Relaxed structures: Mo4FeCoB4

The amount of Ga in Mo4FeCoB4 was varied, by putting it in place of one B atom in cells of 20 and 10 atoms. In each cell the atoms and the lattice relaxed.

Ga substituting for B in Mo4FeCoB4 (P4/m), 12.5% Ga, spin-polarized, relaxed in PBE (GPAW):
20
Lattice="0 0 6.537 5.7873 0.0337 3.2685 0.0336 5.7967 3.2685" pbc="T T T"
Mo 1.04 1.811 1.752
B 2.241 0.614 3.268
B 0.68 3.542 3.268
Mo 1.955 4.838 4.75
Mo 1.04 1.811 4.785
Mo 3.918 1.045 4.874
Mo 4.72 3.961 5.001
Fe 0 0.032 6.537
Fe 5.73 0.091 6.537
B 2.274 0.773 6.537
B 5.111 2.274 6.537
Co 2.967 2.817 6.537
Ga 0.769 3.614 6.537
B 3.514 5.135 6.537
Mo 4.72 3.961 8.073
Mo 3.918 1.045 8.2
Mo 1.955 4.838 8.324
B 4.996 2.199 9.805
Co 2.982 2.93 9.805
B 3.646 5.172 9.805

Ga substituting for B in Mo4FeCoB4 (P4/m), 25% Ga, spin-polarized, relaxed in PBE (GPAW):
10
Lattice="0 0 3.1895 5.9587 0.1425 0 0.1416 6.065 0" pbc="T T T"
Fe 5.908 0.187 0
B 2.387 0.798 0
B 5.212 2.407 0
Co 3.101 2.959 0
Ga 0.854 3.789 0
B 3.838 5.578 0
Mo 4.066 1.18 1.595
Mo 1.03 1.776 1.595
Mo 4.79 4.201 1.595
Mo 2.225 5.203 1.595
